Magnetic moments of Mn10PdAg3 (P63/mmc)

The starting structure is that of Mg5Pd2 (P63/mmc), with Mg replaced by Mn, and the Pd on one of its sites replaced by Ag.

VASP relaxed the atoms and the lattice in PBE, with PBE PAW potentials (Mn_pv, Pd, Ag), a 520 eV cutoff, Gaussian smearing of 0.1 eV and 4×4×3 k-points along the computed cell's own vectors. The spins are collinear and spin–orbit coupling is left out, so no moment has an orbital part. An atom's moment is the part within a sphere round it, so the atoms' moments needn't add up to the cell's. In a test, such moments on V to Ni lay typically 0.2 to 0.4 μB from measured ordered moments.

Computing times, on virtual CPUs of a shared Intel Xeon server
Method | k-points | Work | Runs | Total CPU time
PBE (VASP) | 4×4×3 | 1 cell of 28 atoms, relaxed | 3 | 2.6 h
A total includes any relaxation, mostly from another method's geometry, and further runs for band edges, spin states, other properties or references, whose cells and meshes can differ.

A machine-learned potential finds that the relaxed structure, once disturbed, distorts and gains about 34 meV per atom or more. The PBE formation energy is against the pure elements, each relaxed by the same method, and has no fitted corrections. In a test on known compounds, such values lay typically 0.05 eV per atom from measured enthalpies, and over 0.18 in one case of ten.

The crystal is hexagonal, P63/mmc (No. 194), with a = 7.900 Å, c = 8.576 Å. These and the sites are of the conventional cell, and the computed one has 28 atoms.

Element | Site | Position | Spin moment in PBE (μB)
Mn | 2a | 0, 0, 0 | 3.48
Mn | 6h | 0.0765, 0.5382, 1/4 | 3.79
Mn | 12k | 0.4130, 0.2065, 0.0345 | 3.75
Pd | 2d | 2/3, 1/3, 1/4 | 0.31
Ag | 6h | 0.1163, 0.2327, 1/4 | 0.05

Property | Method and value
Net spin moment of the 28-atom cell | PBE gives 78.10 μB
Formation energy | PBE gives 0.503 eV/atom
Volume | PBE gives 16.56 Å³ per atom

In PBE the state given has parallel spins, and no gap or one of under 0.1 eV. Its spins started with sizes of 4 μB on Mn. The crystal was relaxed from a start with parallel spins. No other order was tried, so the true one is left open. The relaxation kept the symmetry of the atoms and their starting spins. Any distortions of under 0.02 Å were then averaged out.

As the formation energy is positive, the crystal is unstable against its elements in this method.